Relaxed structures: BaIn2Te4

In BaIn2Te4, one Te atom in 16 (site 1 of 2) was replaced by Cl, I or Bi. All runs used one cell of 28 atoms, in which the atoms and the lattice relaxed.

BaIn2Te4 (Cccm), relaxed in r2SCAN:
{"group": "Cccm", "cell": {"a": 7.228, "b": 12.247, "c": 12.344}, "sites": [["Ba", "4a", 0, 0, 0.25], ["In", "8l", 0.0017, 0.2622, 0], ["Te", "8k", 0.25, 0.25, 0.1761], ["Te", "8l", 0.2314, 0.0743, 0.5]]}

BaIn2Te4 (Cccm), relaxed in r2SCAN+D3(BJ)-ATM:
{"group": "Cccm", "cell": {"a": 7.187, "b": 12.132, "c": 12.228}, "sites": [["Ba", "4a", 0, 0, 0.25], ["In", "8l", 0.0017, 0.2615, 0], ["Te", "8k", 0.25, 0.25, 0.1779], ["Te", "8l", 0.2335, 0.0724, 0.5]]}

Cl substituting for Te (site 1 of 2) in BaIn2Te4 (Cccm), 1 in 16, relaxed in r2SCAN:
28
Lattice="-7.2462 0.0417 0 0.0694 -12.1861 0 3.5884 6.0722 12.2876" pbc="T T T"
Te -5.255 -5.193 0.024
In 0.009 -3.237 0.044
In -3.598 -2.836 0.044
Te -5.579 -0.838 0.024
Te -1.568 -11.368 0.064
Te -1.951 -6.89 0.064
Cl -5.383 -9.108 1.904
Te -1.794 -3.036 2.221
Ba -3.61 -6.073 3.091
Ba 0.021 0 3.091
Te -1.759 -9.129 3.936
Te -5.417 -3.015 4
In 0.027 -9.005 6.13
Te -5.262 -6.969 6.119
Te 1.673 0.896 6.119
In -3.616 2.932 6.13
Te -1.925 -5.191 6.165
In 0.028 -3.185 6.171
In -3.616 -2.887 6.171
Te -1.663 -0.882 6.165
Te -1.829 3.057 8.311
Te 1.829 -3.057 8.356
Ba -3.595 -6.104 9.224
Ba 0.006 0.032 9.224
Te -1.794 -3.036 10.11
Te 1.794 3.036 10.15
In 0.081 -3.235 12.201
In 3.577 -2.879 12.201

Cl substituting for Te (site 1 of 2) in BaIn2Te4 (Cccm), 1 in 16, relaxed in PBEsol:
28
Lattice="-7.1443 0.068 0 0.1148 -11.8068 0 3.5148 5.8694 12.0761" pbc="T T T"
Te -5.137 -5.081 0.015
Te -5.522 -0.72 0.015
Te -1.471 -11.079 0.055
Te -1.929 -6.597 0.055
In 0.007 -3.178 0.055
In -3.521 -2.691 0.055
Cl -5.272 -8.804 1.92
Te -1.757 -2.935 2.257
Ba -3.574 -5.91 3.033
Ba 0.059 0.041 3.033
Te -1.7 -8.838 3.845
Te -5.33 -2.901 3.867
Te -5.161 -6.659 6.04
Te -1.891 -5.095 6.041
Te -1.624 -0.774 6.041
Te 1.646 0.79 6.04
In 0.056 -8.735 6.055
In 0.04 -3.083 6.053
In -3.555 -2.787 6.053
In -3.571 2.866 6.055
Te 1.815 -2.969 8.252
Te -1.815 2.969 8.251
Ba -3.519 -5.894 9.057
Ba 0.005 0.024 9.057
Te -1.757 -2.935 9.848
Te 1.757 2.935 9.926
In 0.082 -3.181 11.97
In 3.548 -2.756 11.97

Cl substituting for Te (site 1 of 2) in BaIn2Te4 (Cccm), 1 in 16, relaxed in r2SCAN+D3(BJ)-ATM:
28
Lattice="-7.2061 0.0472 0 0.0789 -12.063 0 3.5636 6.0079 12.177" pbc="T T T"
Te -5.236 -5.157 0.017
In 0.009 -3.2 0.043
In -3.572 -2.808 0.043
Te -5.533 -0.804 0.017
Te -1.568 -11.276 0.064
Te -1.917 -6.795 0.064
Cl -5.345 -9.012 1.933
Te -1.782 -3.004 2.223
Ba -3.603 -6.025 3.058
Ba 0.04 0.017 3.058
Te -1.742 -9.035 3.878
Te -5.385 -2.98 3.938
In 0.033 -8.928 6.076
Te -5.245 -6.87 6.068
Te -1.899 -5.161 6.103
In 0.029 -3.143 6.11
In -3.593 -2.865 6.11
Te -1.665 -0.847 6.103
Te 1.682 0.863 6.068
In -3.597 2.92 6.076
Te 1.821 -3.028 8.296
Te -1.821 3.028 8.259
Ba -3.57 -6.035 9.138
Ba 0.007 0.027 9.138
Te -1.782 -3.004 10.004
Te 1.782 3.004 10.036
In 0.081 -3.198 12.102
In 3.562 -2.857 12.102

I substituting for Te (site 1 of 2) in BaIn2Te4 (Cccm), 1 in 16, relaxed in r2SCAN:
28
Lattice="-7.2751 0.0066 0 0.0104 -12.2277 0 3.6323 6.1106 12.3471" pbc="T T T"
Te -1.637 -11.409 0.018
Te -1.985 -6.929 0.018
Te -5.277 -5.214 0.031
In -0.009 -3.252 0.022
In -3.624 -2.859 0.022
Te -5.63 -0.89 0.031
I -5.449 -9.166 2.194
Te -1.816 -3.055 2.203
Ba -3.58 -6.06 3.128
Ba -0.052 -0.051 3.128
Te -1.811 -9.169 4.006
Te -5.454 -3.052 4.043
In -0.007 -9.019 6.179
Te -5.311 -7.02 6.162
Te -1.948 -5.207 6.203
In 0.012 -3.205 6.212
In -3.645 -2.905 6.212
Te -1.684 -0.903 6.203
Te 1.679 0.909 6.162
In -3.625 2.908 6.179
Te 1.821 -3.059 8.388
Te -1.821 3.059 8.351
Ba -3.64 -6.151 9.261
Ba 0.008 0.041 9.261
Te -1.816 -3.055 10.062
Te 1.816 3.055 10.192
In 0.082 -3.229 12.147
In 3.561 -2.888 12.147

I substituting for Te (site 1 of 2) in BaIn2Te4 (Cccm), 1 in 16, relaxed in PBEsol:
28
Lattice="-7.1592 0.0142 0 0.0234 -11.913 0 3.5679 5.9494 12.0936" pbc="T T T"
Te -1.587 -11.18 0.023
Te -1.957 -6.682 0.023
Te -5.164 -5.141 0.029
In -0.011 -3.194 0.024
In -3.556 -2.755 0.024
Te -5.563 -0.795 0.029
I -5.352 -8.924 2.177
Te -1.784 -2.975 2.224
Ba -3.529 -5.914 3.068
Ba -0.039 -0.035 3.068
Te -1.772 -8.931 3.875
Te -5.364 -2.968 3.902
Te -5.218 -6.766 6.042
Te 1.65 0.817 6.042
In 0.001 -8.79 6.064
Te -1.913 -5.141 6.077
In 0.015 -3.119 6.084
In -3.582 -2.83 6.084
Te -1.655 -0.809 6.077
In -3.569 2.84 6.064
Te 1.796 -2.982 8.277
Te -1.796 2.982 8.252
Ba -3.578 -5.985 9.069
Ba 0.01 0.035 9.069
Te -1.784 -2.975 9.774
Te 1.784 2.975 9.922
In 0.081 -3.162 11.879
In 3.51 -2.801 11.879

I substituting for Te (site 1 of 2) in BaIn2Te4 (Cccm), 1 in 16, relaxed in r2SCAN+D3(BJ)-ATM:
28
Lattice="-7.2358 0.0072 0 0.0116 -12.1076 0 3.6121 6.0502 12.2348" pbc="T T T"
Te -1.648 -11.32 0.022
Te -1.953 -6.838 0.022
Te -5.258 -5.184 0.029
In -0.01 -3.216 0.021
In -3.602 -2.834 0.021
Te -5.59 -0.859 0.029
I -5.418 -9.075 2.193
Te -1.806 -3.025 2.203
Ba -3.567 -6.008 3.099
Ba -0.045 -0.042 3.099
Te -1.8 -9.079 3.951
Te -5.424 -3.021 3.984
In -0.006 -8.939 6.127
Te -5.297 -6.927 6.109
Te -1.922 -5.18 6.145
Te -1.69 -0.87 6.145
Te 1.685 0.876 6.109
In -3.606 2.889 6.127
In 0.011 -3.164 6.153
In -3.624 -2.886 6.153
Te 1.812 -3.029 8.329
Te -1.812 3.029 8.3
Ba -3.619 -6.085 9.177
Ba 0.007 0.035 9.177
Te -1.806 -3.025 9.948
Te 1.806 3.025 10.077
In 0.08 -3.187 12.036
In 3.543 -2.871 12.036

Bi substituting for Te (site 1 of 2) in BaIn2Te4 (Cccm), 1 in 16, spin-polarized, relaxed in r2SCAN:
28
Lattice="-7.2495 -0.0541 0 -0.0919 -12.2377 0 3.6707 6.1459 12.3247" pbc="T T T"
In -7.286 -9.195 0.02
In -3.726 -9.242 0.02
Te -5.314 -5.257 0.026
Te -5.606 -0.943 0.026
Te -1.835 -3.073 2.167
Bi -5.506 -9.219 2.328
Ba -3.498 -6.085 3.071
Ba -0.172 -0.061 3.071
Te -1.881 -9.192 3.995
Te -5.46 -3.1 3.987
Te -5.364 -7.063 6.122
Te 1.693 0.917 6.122
In -0.074 -9.017 6.166
Te -1.961 -5.222 6.168
In -0.006 -3.218 6.162
In -3.664 -2.928 6.162
Te -1.71 -0.924 6.168
In -3.597 2.871 6.166
Te 1.789 -3.046 8.325
Te -1.789 3.046 8.332
Ba -3.668 -6.121 9.246
Ba -0.003 -0.025 9.246
Te -1.835 -3.073 10.116
Te 1.835 3.073 10.155
Te 1.833 -5.21 12.27
Te 1.746 -0.882 12.27
In 3.641 2.935 12.319
In 0.03 3.21 12.319

Bi substituting for Te (site 1 of 2) in BaIn2Te4 (Cccm), 1 in 16, spin-polarized, relaxed in PBEsol:
28
Lattice="-7.1148 -0.0511 0 -0.0873 -11.9445 0 3.601 5.9978 12.0263" pbc="T T T"
Te -5.221 -5.202 0.014
Te -5.495 -0.847 0.014
In -7.136 -9.008 0.052
In -3.667 -8.986 0.052
Te -1.801 -2.999 2.177
Bi -5.402 -8.997 2.395
Ba -3.446 -5.946 2.981
Ba -0.155 -0.052 2.981
Te -1.844 -8.971 3.815
Te -5.358 -3.024 3.819
In -0.074 -8.803 6.013
Te -5.264 -6.825 5.958
Te -1.92 -5.166 6.02
In -0.005 -3.135 6.013
In -3.596 -2.863 6.013
Te -1.681 -0.832 6.02
Te 1.663 0.827 5.958
In -3.527 2.805 6.013
Te 1.757 -2.973 8.194
Te -1.757 2.973 8.197
Ba -3.604 -5.974 9.018
Ba 0.002 -0.023 9.018
Te -1.801 -2.999 9.821
Te 1.801 2.999 9.829
Te 1.765 -5.15 11.978
Te 1.748 -0.796 11.978
In 3.573 2.874 12.015
In 0.028 3.124 12.015

Bi substituting for Te (site 1 of 2) in BaIn2Te4 (Cccm), 1 in 16, spin-polarized, relaxed in r2SCAN+D3(BJ)-ATM:
28
Lattice="-7.2073 -0.0526 0 -0.0897 -12.1221 0 3.6485 6.0873 12.2072" pbc="T T T"
In -7.242 -9.128 0.022
In -3.704 -9.134 0.022
Te -5.298 -5.231 0.025
Te -5.558 -0.909 0.025
Te -1.824 -3.044 2.167
Bi -5.473 -9.131 2.333
Ba -3.485 -6.033 3.037
Ba -0.164 -0.054 3.037
Te -1.869 -9.105 3.937
Te -5.428 -3.07 3.926
In -0.072 -8.939 6.111
Te -5.344 -6.973 6.063
Te -1.935 -5.196 6.109
In -0.007 -3.179 6.103
In -3.642 -2.909 6.103
Te -1.714 -0.891 6.109
Te 1.696 0.885 6.063
In -3.576 2.851 6.111
Te 1.779 -3.017 8.266
Te -1.779 3.017 8.278
Ba -3.648 -6.065 9.156
Ba -0.001 -0.023 9.156
Te -1.824 -3.044 10
Te 1.824 3.044 10.033
Te 1.796 -5.183 12.153
Te 1.763 -0.851 12.153
In 3.619 2.918 12.201
In 0.029 3.17 12.201
